Relaxed structures: AuAg3In

In AuAg3In, a fraction x of the Ag atoms was replaced by Pd. Every composition used one cell of 10 atoms with 6 of these sites, and the atoms and the lattice relaxed.

AuAg3In (Cm), relaxed in PBEsol (Quantum ESPRESSO):
{"group": "Cm", "cell": {"a": 5.208, "b": 2.937, "c": 11.821, "beta": 98.83}, "sites": [["Ag", "2a", 0.097, 0.5, 0.793], ["Ag", "2a", 0.3004, 0.5, 0.4021], ["Ag", "2a", 0.4037, 0, 0.2077], ["Au", "2a", 0.1986, 0, 0.5972], ["In", "2a", 0.0002, 0, 0]]}

AuAg3In (Cm), relaxed in PBE (SIESTA):
{"group": "Cm", "cell": {"a": 5.333, "b": 3.002, "c": 12.181, "beta": 98.88}, "sites": [["Ag", "2a", 0.0924, 0.5, 0.7911], ["Ag", "2a", 0.1981, 0, 0.5976], ["Ag", "2a", 0.4068, 0, 0.2083], ["Au", "2a", 0.3027, 0.5, 0.403], ["In", "2a", 0.5, 0.5, 0]]}

Au2Ag5PdIn2 (Pm), relaxed in PBE (SIESTA):
{"group": "Pm", "cell": {"a": 5.227, "b": 3.039, "c": 11.97, "beta": 97.94}, "sites": [["Ag", "1a", 0.194, 0, 0.6043], ["Ag", "1a", 0.3981, 0, 0.2062], ["Ag", "1a", 0.5982, 0, 0.7898], ["Ag", "1b", 0.7059, 0.5, 0.5998], ["Ag", "1b", 0.9032, 0.5, 0.2037], ["Au", "1a", 0.8008, 0, 0.4014], ["Au", "1b", 0.2998, 0.5, 0.4057], ["In", "1a", 0.9972, 0, 0.9903], ["In", "1b", 0.4974, 0.5, 0.9968], ["Pd", "1b", 0.1052, 0.5, 0.8019]]}

Au2Ag3Pd3In2 (Pm), relaxed in PBE (SIESTA):
{"group": "Pm", "cell": {"a": 5.132, "b": 3.09, "c": 11.544, "beta": 96.73}, "sites": [["Ag", "1a", 0.1895, 0, 0.6069], ["Ag", "1a", 0.3953, 0, 0.2079], ["Ag", "1a", 0.612, 0, 0.7866], ["Au", "1a", 0.8033, 0, 0.3981], ["Au", "1b", 0.2945, 0.5, 0.4061], ["In", "1a", 0.0016, 0, 0.0013], ["In", "1b", 0.502, 0.5, 0.9975], ["Pd", "1b", 0.1044, 0.5, 0.8075], ["Pd", "1b", 0.7038, 0.5, 0.5935], ["Pd", "1b", 0.8936, 0.5, 0.1945]]}

Au2AgPd5In2 (Pm), relaxed in PBE (SIESTA):
{"group": "Pm", "cell": {"a": 5.225, "b": 3.021, "c": 11.23, "beta": 98.8}, "sites": [["Ag", "1b", 0.7021, 0.5, 0.6049], ["Au", "1a", 0.8002, 0, 0.3972], ["Au", "1b", 0.2987, 0.5, 0.4003], ["In", "1a", 0.9993, 0, 0.9967], ["In", "1b", 0.5004, 0.5, 0.0023], ["Pd", "1a", 0.2002, 0, 0.602], ["Pd", "1a", 0.3955, 0, 0.1957], ["Pd", "1a", 0.5941, 0, 0.8056], ["Pd", "1b", 0.1083, 0.5, 0.8018], ["Pd", "1b", 0.9013, 0.5, 0.1935]]}

AuPd3In (Cm), relaxed in PBEsol (Quantum ESPRESSO):
{"group": "Cm", "cell": {"a": 5.096, "b": 2.931, "c": 10.99, "beta": 99.06}, "sites": [["Au", "2a", 0.2004, 0, 0.5992], ["In", "2a", 0.0002, 0, 0.0015], ["Pd", "2a", 0.1015, 0.5, 0.8055], ["Pd", "2a", 0.2988, 0.5, 0.3969], ["Pd", "2a", 0.3991, 0, 0.1968]]}

AuPd3In (Cm), relaxed in PBE (SIESTA):
{"group": "Cm", "cell": {"a": 5.185, "b": 2.996, "c": 11.21, "beta": 98.88}, "sites": [["Au", "2a", 0.2999, 0.5, 0.4012], ["In", "2a", 0.4996, 0.5, 0.9984], ["Pd", "2a", 0.1007, 0.5, 0.8018], ["Pd", "2a", 0.2012, 0, 0.6035], ["Pd", "2a", 0.3985, 0, 0.1951]]}
